Relaxed structures: Ta3Nb3W2C4

One point defect at a time was put into Ta3Nb3W2C4: C vacancy (next to 6 Ta); Ta vacancy (site 2 of 3). The perfect cell has 48 atoms. Its lattice was held, and the atoms relaxed.

Ta3Nb3W2C4 (P3m1), relaxed in r2SCAN:
{"group": "P3m1", "cell": {"a": 3.106, "c": 19.466}, "sites": [["C", "1b", "1/3", "2/3", 0.0001], ["C", "1b", "1/3", "2/3", 0.2447], ["C", "1b", "1/3", "2/3", 0.4996], ["C", "1b", "1/3", "2/3", 0.7561], ["Nb", "1a", 0, 0, 0.4351], ["Nb", "1a", 0, 0, 0.6918], ["Nb", "1c", "2/3", "1/3", 0.5638], ["Ta", "1a", 0, 0, 0.9361], ["Ta", "1c", "2/3", "1/3", 0.0641], ["Ta", "1c", "2/3", "1/3", 0.3084], ["W", "1a", 0, 0, 0.185], ["W", "1c", "2/3", "1/3", 0.8152]]}

Ta3Nb3W2C4 (P3m1), relaxed in PBEsol:
{"group": "P3m1", "cell": {"a": 3.089, "c": 19.365}, "sites": [["C", "1b", "1/3", "2/3", 0.0001], ["C", "1b", "1/3", "2/3", 0.245], ["C", "1b", "1/3", "2/3", 0.4997], ["C", "1b", "1/3", "2/3", 0.7555], ["Nb", "1a", 0, 0, 0.4356], ["Nb", "1a", 0, 0, 0.6917], ["Nb", "1c", "2/3", "1/3", 0.5636], ["Ta", "1a", 0, 0, 0.9361], ["Ta", "1c", "2/3", "1/3", 0.064], ["Ta", "1c", "2/3", "1/3", 0.3087], ["W", "1a", 0, 0, 0.1853], ["W", "1c", "2/3", "1/3", 0.8148]]}

A neutral C vacancy (next to 6 Ta) in Ta3Nb3W2C4 (P3m1), 48-atom cell, relaxed in r2SCAN:
{"group": "P3m1", "cell": {"a": 6.211, "c": 19.466}, "sites": [["C", "1a", 0, 0, 0.2446], ["C", "1a", 0, 0, 0.4995], ["C", "1a", 0, 0, 0.7561], ["C", "3d", 0, 0.5, 0.0001], ["C", "3d", 0.0003, 0.5001, 0.7566], ["C", "3d", 0.5, 0, 0.4995], ["C", "3d", 0.5001, 0.0002, 0.2442], ["Nb", "1b", "1/3", "2/3", 0.4351], ["Nb", "1b", "1/3", "2/3", 0.6918], ["Nb", "1c", "2/3", "1/3", 0.5638], ["Nb", "3d", 0.1667, 0.3334, 0.564], ["Nb", "3d", 0.3334, 0.1667, 0.4349], ["Nb", "3d", 0.3338, 0.1669, 0.6919], ["Ta", "1b", "1/3", "2/3", 0.9365], ["Ta", "1c", "2/3", "1/3", 0.0638], ["Ta", "1c", "2/3", "1/3", 0.3084], ["Ta", "3d", 0.1669, 0.3338, 0.3083], ["Ta", "3d", 0.1685, 0.337, 0.0645], ["Ta", "3d", 0.3374, 0.1687, 0.9356], ["W", "1b", "1/3", "2/3", 0.1838], ["W", "1c", "2/3", "1/3", 0.8167], ["W", "3d", 0.1663, 0.3326, 0.8153], ["W", "3d", 0.3328, 0.1664, 0.1849]]}

A neutral C vacancy (next to 6 Ta) in Ta3Nb3W2C4 (P3m1), 48-atom cell, relaxed in PBEsol:
{"group": "P3m1", "cell": {"a": 6.178, "c": 19.365}, "sites": [["C", "1a", 0, 0, 0.2449], ["C", "1a", 0, 0, 0.4997], ["C", "1a", 0, 0, 0.7555], ["C", "3d", 0, 0.5, 0], ["C", "3d", 0.0001, 0.5, 0.756], ["C", "3d", 0.5, 0, 0.4997], ["C", "3d", 0.5001, 0.0001, 0.2446], ["Nb", "1b", "1/3", "2/3", 0.4356], ["Nb", "1b", "1/3", "2/3", 0.6916], ["Nb", "1c", "2/3", "1/3", 0.5637], ["Nb", "3d", 0.1667, 0.3334, 0.5638], ["Nb", "3d", 0.3334, 0.1667, 0.4355], ["Nb", "3d", 0.3338, 0.1669, 0.6917], ["Ta", "1b", "1/3", "2/3", 0.9364], ["Ta", "1c", "2/3", "1/3", 0.0637], ["Ta", "1c", "2/3", "1/3", 0.3087], ["Ta", "3d", 0.1669, 0.3337, 0.3086], ["Ta", "3d", 0.1684, 0.3369, 0.0646], ["Ta", "3d", 0.3371, 0.1686, 0.9355], ["W", "1b", "1/3", "2/3", 0.1842], ["W", "1c", "2/3", "1/3", 0.8161], ["W", "3d", 0.1664, 0.3327, 0.8148], ["W", "3d", 0.3329, 0.1664, 0.1852]]}

A neutral Ta vacancy (site 2 of 3) in Ta3Nb3W2C4 (P3m1), 48-atom cell, relaxed in r2SCAN:
{"group": "P3m1", "cell": {"a": 6.211, "c": 19.466}, "sites": [["C", "1c", "2/3", "1/3", 0.0006], ["C", "1c", "2/3", "1/3", 0.2459], ["C", "1c", "2/3", "1/3", 0.497], ["C", "1c", "2/3", "1/3", 0.7562], ["C", "3d", 0.165, 0.3299, 0.2457], ["C", "3d", 0.1662, 0.3323, 0.4993], ["C", "3d", 0.1666, 0.3332, 0.7561], ["C", "3d", 0.167, 0.3341, 0.0005], ["Nb", "1a", 0, 0, 0.4332], ["Nb", "1a", 0, 0, 0.6917], ["Nb", "1b", "1/3", "2/3", 0.564], ["Nb", "3d", 0, 0.5, 0.6918], ["Nb", "3d", 0.0048, 0.5024, 0.4347], ["Nb", "3d", 0.3334, 0.1667, 0.5627], ["Ta", "1a", 0, 0, 0.9367], ["Ta", "1b", "1/3", "2/3", 0.064], ["Ta", "3d", 0.3281, 0.1641, 0.3074], ["Ta", "3d", 0.3333, 0.1666, 0.065], ["Ta", "3d", 0.5001, 0.0001, 0.9363], ["W", "1a", 0, 0, 0.1799], ["W", "1b", "1/3", "2/3", 0.8153], ["W", "3d", 0.0083, 0.5041, 0.1875], ["W", "3d", 0.3332, 0.1666, 0.8153]]}

A neutral Ta vacancy (site 2 of 3) in Ta3Nb3W2C4 (P3m1), 48-atom cell, relaxed in PBEsol:
{"group": "P3m1", "cell": {"a": 6.178, "c": 19.365}, "sites": [["C", "1b", "1/3", "2/3", 0.0006], ["C", "1b", "1/3", "2/3", 0.2463], ["C", "1b", "1/3", "2/3", 0.4973], ["C", "1b", "1/3", "2/3", 0.7556], ["C", "3d", 0.3327, 0.1664, 0.0005], ["C", "3d", 0.3335, 0.1667, 0.7555], ["C", "3d", 0.334, 0.167, 0.4992], ["C", "3d", 0.3353, 0.1676, 0.2464], ["Nb", "1a", 0, 0, 0.5635], ["Nb", "1c", "2/3", "1/3", 0.4341], ["Nb", "1c", "2/3", "1/3", 0.6915], ["Nb", "3d", 0.0002, 0.5001, 0.5625], ["Nb", "3d", 0.1648, 0.3295, 0.4351], ["Nb", "3d", 0.1666, 0.3333, 0.6916], ["Ta", "1a", 0, 0, 0.064], ["Ta", "1c", "2/3", "1/3", 0.9366], ["Ta", "3d", 0, 0.5, 0.0649], ["Ta", "3d", 0.1667, 0.3335, 0.9362], ["Ta", "3d", 0.5028, 0.0056, 0.3078], ["W", "1a", 0, 0, 0.8147], ["W", "1c", "2/3", "1/3", 0.1807], ["W", "3d", 0.1628, 0.3256, 0.1877], ["W", "3d", 0.5001, 0.0002, 0.8148]]}
